Relaxed structures: InGa6As5Bi2

Biaxial strain was applied to InGa6As5Bi2 in the (001) plane. Positive strain is tensile. Indices refer to the conventional cell of the ordered crystal (Imm2). The atoms and the rest of the lattice relaxed, so that the only stress is the imposed one.

InGa6As5Bi2 (Imm2), +0.75% biaxial strain in the (001) plane, relaxed in r2SCAN (VASP):
{"group": "Imm2", "cell": {"a": 4.191, "b": 4.222, "c": 41.446}, "sites": [["As", "2b", 0, 0.5, 0.1057], ["As", "2b", 0, 0.5, 0.2364], ["As", "2b", 0, 0.5, 0.5403], ["As", "2b", 0, 0.5, 0.6711], ["As", "2b", 0, 0.5, 0.9748], ["Bi", "2b", 0, 0.5, 0.4014], ["Bi", "2b", 0, 0.5, 0.821], ["Ga", "2a", 0, 0, 0.0075], ["Ga", "2a", 0, 0, 0.1382], ["Ga", "2a", 0, 0, 0.4418], ["Ga", "2a", 0, 0, 0.5729], ["Ga", "2a", 0, 0, 0.7036], ["Ga", "2a", 0, 0, 0.8608], ["In", "2a", 0, 0, 0.2743]]}

InGa6As5Bi2 (Imm2), +0.75% biaxial strain in the (001) plane, relaxed in PBEsol (VASP):
{"group": "Imm2", "cell": {"a": 4.149, "b": 4.227, "c": 41.571}, "sites": [["As", "2a", 0, 0, 0.1058], ["As", "2a", 0, 0, 0.2362], ["As", "2a", 0, 0, 0.5405], ["As", "2a", 0, 0, 0.671], ["As", "2a", 0, 0, 0.9752], ["Bi", "2a", 0, 0, 0.4019], ["Bi", "2a", 0, 0, 0.8213], ["Ga", "2b", 0, 0.5, 0.0077], ["Ga", "2b", 0, 0.5, 0.1379], ["Ga", "2b", 0, 0.5, 0.4421], ["Ga", "2b", 0, 0.5, 0.5728], ["Ga", "2b", 0, 0.5, 0.7031], ["Ga", "2b", 0, 0.5, 0.8609], ["In", "2b", 0, 0.5, 0.2736]]}

InGa6As5Bi2 (Imm2), +1.5% biaxial strain in the (001) plane, relaxed in r2SCAN (VASP):
{"group": "Imm2", "cell": {"a": 4.222, "b": 4.254, "c": 41.142}, "sites": [["As", "2b", 0, 0.5, 0.1057], ["As", "2b", 0, 0.5, 0.2365], ["As", "2b", 0, 0.5, 0.5403], ["As", "2b", 0, 0.5, 0.6711], ["As", "2b", 0, 0.5, 0.9748], ["Bi", "2b", 0, 0.5, 0.4014], ["Bi", "2b", 0, 0.5, 0.821], ["Ga", "2a", 0, 0, 0.0075], ["Ga", "2a", 0, 0, 0.1383], ["Ga", "2a", 0, 0, 0.4417], ["Ga", "2a", 0, 0, 0.5728], ["Ga", "2a", 0, 0, 0.7037], ["Ga", "2a", 0, 0, 0.8608], ["In", "2a", 0, 0, 0.2744]]}

InGa6As5Bi2 (Imm2), +1.5% biaxial strain in the (001) plane, relaxed in PBEsol (VASP):
{"group": "Imm2", "cell": {"a": 4.18, "b": 4.258, "c": 41.226}, "sites": [["As", "2a", 0, 0, 0.1058], ["As", "2a", 0, 0, 0.2362], ["As", "2a", 0, 0, 0.5406], ["As", "2a", 0, 0, 0.671], ["As", "2a", 0, 0, 0.9752], ["Bi", "2a", 0, 0, 0.4019], ["Bi", "2a", 0, 0, 0.8212], ["Ga", "2b", 0, 0.5, 0.0077], ["Ga", "2b", 0, 0.5, 0.1379], ["Ga", "2b", 0, 0.5, 0.4422], ["Ga", "2b", 0, 0.5, 0.5728], ["Ga", "2b", 0, 0.5, 0.703], ["Ga", "2b", 0, 0.5, 0.8608], ["In", "2b", 0, 0.5, 0.2736]]}

InGa6As5Bi2 (Imm2), +2.25% biaxial strain in the (001) plane, relaxed in r2SCAN (VASP):
{"group": "Imm2", "cell": {"a": 4.253, "b": 4.285, "c": 40.844}, "sites": [["As", "2a", 0, 0, 0.1057], ["As", "2a", 0, 0, 0.2365], ["As", "2a", 0, 0, 0.5403], ["As", "2a", 0, 0, 0.6712], ["As", "2a", 0, 0, 0.9748], ["Bi", "2a", 0, 0, 0.4014], ["Bi", "2a", 0, 0, 0.8209], ["Ga", "2b", 0, 0.5, 0.0075], ["Ga", "2b", 0, 0.5, 0.1383], ["Ga", "2b", 0, 0.5, 0.4417], ["Ga", "2b", 0, 0.5, 0.5729], ["Ga", "2b", 0, 0.5, 0.7037], ["Ga", "2b", 0, 0.5, 0.8608], ["In", "2b", 0, 0.5, 0.2743]]}

InGa6As5Bi2 (Imm2), +2.25% biaxial strain in the (001) plane, relaxed in PBEsol (VASP):
{"group": "Imm2", "cell": {"a": 4.21, "b": 4.29, "c": 40.886}, "sites": [["As", "2a", 0, 0, 0.1058], ["As", "2a", 0, 0, 0.2362], ["As", "2a", 0, 0, 0.5406], ["As", "2a", 0, 0, 0.671], ["As", "2a", 0, 0, 0.9753], ["Bi", "2a", 0, 0, 0.4019], ["Bi", "2a", 0, 0, 0.8212], ["Ga", "2b", 0, 0.5, 0.0078], ["Ga", "2b", 0, 0.5, 0.1379], ["Ga", "2b", 0, 0.5, 0.4422], ["Ga", "2b", 0, 0.5, 0.5729], ["Ga", "2b", 0, 0.5, 0.703], ["Ga", "2b", 0, 0.5, 0.8608], ["In", "2b", 0, 0.5, 0.2735]]}

InGa6As5Bi2 (Imm2), +2.25% biaxial strain in the (001) plane, other dimensions held, relaxed in r2SCAN (VASP):
{"group": "Imm2", "cell": {"a": 4.253, "b": 4.285, "c": 41.739}, "sites": [["As", "2a", 0, 0, 0.1057], ["As", "2a", 0, 0, 0.2365], ["As", "2a", 0, 0, 0.5403], ["As", "2a", 0, 0, 0.6711], ["As", "2a", 0, 0, 0.9748], ["Bi", "2a", 0, 0, 0.4014], ["Bi", "2a", 0, 0, 0.8209], ["Ga", "2b", 0, 0.5, 0.0076], ["Ga", "2b", 0, 0.5, 0.1383], ["Ga", "2b", 0, 0.5, 0.4417], ["Ga", "2b", 0, 0.5, 0.5729], ["Ga", "2b", 0, 0.5, 0.7037], ["Ga", "2b", 0, 0.5, 0.8608], ["In", "2b", 0, 0.5, 0.2743]]}

InGa6As5Bi2 (Imm2), +2.25% biaxial strain in the (001) plane, other dimensions held, relaxed in PBEsol (VASP):
{"group": "Imm2", "cell": {"a": 4.21, "b": 4.29, "c": 41.924}, "sites": [["As", "2a", 0, 0, 0.1057], ["As", "2a", 0, 0, 0.2362], ["As", "2a", 0, 0, 0.5405], ["As", "2a", 0, 0, 0.671], ["As", "2a", 0, 0, 0.9752], ["Bi", "2a", 0, 0, 0.402], ["Bi", "2a", 0, 0, 0.8213], ["Ga", "2b", 0, 0.5, 0.0078], ["Ga", "2b", 0, 0.5, 0.1379], ["Ga", "2b", 0, 0.5, 0.4422], ["Ga", "2b", 0, 0.5, 0.5728], ["Ga", "2b", 0, 0.5, 0.703], ["Ga", "2b", 0, 0.5, 0.8609], ["In", "2b", 0, 0.5, 0.2735]]}
